Relaxed structures: PNO

In PNO, every O atom was replaced by S or Se. Each began in the structure of PNO, and the atoms and the lattice relaxed within its symmetry.

PNO (P32), relaxed in r2SCAN+D4 (our DFT code):
{"group": "P3_2", "cell": {"a": 4.686, "c": 5.211}, "sites": [["N", "3a", 0.1159, 0.7303, 0.2188], ["O", "3a", 0.4245, 0.2885, 0.4321], ["P", "3a", 0.013, 0.4703, 0.0001]]}

PNO (P32), relaxed in TM (VASP):
{"group": "P3_2", "cell": {"a": 4.667, "c": 5.222}, "sites": [["N", "3a", 0.1077, 0.7253, 0.2229], ["O", "3a", 0.4214, 0.2933, 0.4276], ["P", "3a", 0.0139, 0.4681, 0.0005]]}

PNO (P32), relaxed in LDA (CP2K):
{"group": "P3_2", "cell": {"a": 4.666, "c": 5.199}, "sites": [["N", "3a", 0.112, 0.7274, 0.2211], ["O", "3a", 0.4227, 0.2921, 0.4289], ["P", "3a", 0.0137, 0.4684, 0.001]]}

PNS (P32), relaxed in r2SCAN (our DFT code):
{"group": "P3_2", "cell": {"a": 5.329, "c": 5.98}, "sites": [["N", "3a", 0.1492, 0.6956, 0.2275], ["P", "3a", 0.0614, 0.4954, 0.0148], ["S", "3a", 0.332, 0.2616, 0.4087]]}

PNS (P32), relaxed in PBEsol (our DFT code):
{"group": "P3_2", "cell": {"a": 5.3, "c": 5.972}, "sites": [["N", "3a", 0.143, 0.6919, 0.2304], ["P", "3a", 0.0598, 0.4929, 0.0144], ["S", "3a", 0.3283, 0.264, 0.4063]]}

PNS (P32), relaxed in r2SCAN+D4 (our DFT code):
{"group": "P3_2", "cell": {"a": 5.293, "c": 5.955}, "sites": [["N", "3a", 0.1454, 0.694, 0.2289], ["P", "3a", 0.0606, 0.4939, 0.0148], ["S", "3a", 0.331, 0.2638, 0.4073]]}

PNS (P32), relaxed in TM (VASP):
{"group": "P3_2", "cell": {"a": 5.26, "c": 5.962}, "sites": [["N", "3a", 0.1384, 0.6907, 0.2322], ["P", "3a", 0.0597, 0.4928, 0.0148], ["S", "3a", 0.3326, 0.2697, 0.404]]}

PNSe (P32), relaxed in PBEsol (our DFT code):
{"group": "P3_2", "cell": {"a": 5.561, "c": 6.177}, "sites": [["N", "3a", 0.1572, 0.6839, 0.2326], ["P", "3a", 0.0754, 0.5059, 0.0159], ["Se", "3a", 0.3089, 0.2512, 0.4025]]}

PNSe (P32), relaxed in r2SCAN+D4 (our DFT code):
{"group": "P3_2", "cell": {"a": 5.562, "c": 6.156}, "sites": [["N", "3a", 0.1604, 0.6877, 0.231], ["P", "3a", 0.076, 0.5072, 0.0171], ["Se", "3a", 0.3164, 0.2538, 0.4029]]}

PNSe (P32), relaxed in TM (VASP):
{"group": "P3_2", "cell": {"a": 5.528, "c": 6.166}, "sites": [["N", "3a", 0.1539, 0.6831, 0.2353], ["P", "3a", 0.0753, 0.5066, 0.0174], ["Se", "3a", 0.3192, 0.2607, 0.3983]]}

PNSe (P32), relaxed in LDA (CP2K):
{"group": "P3_2", "cell": {"a": 5.517, "c": 6.14}, "sites": [["N", "3a", 0.1576, 0.6843, 0.2318], ["P", "3a", 0.0741, 0.5051, 0.0154], ["Se", "3a", 0.3007, 0.2471, 0.4039]]}
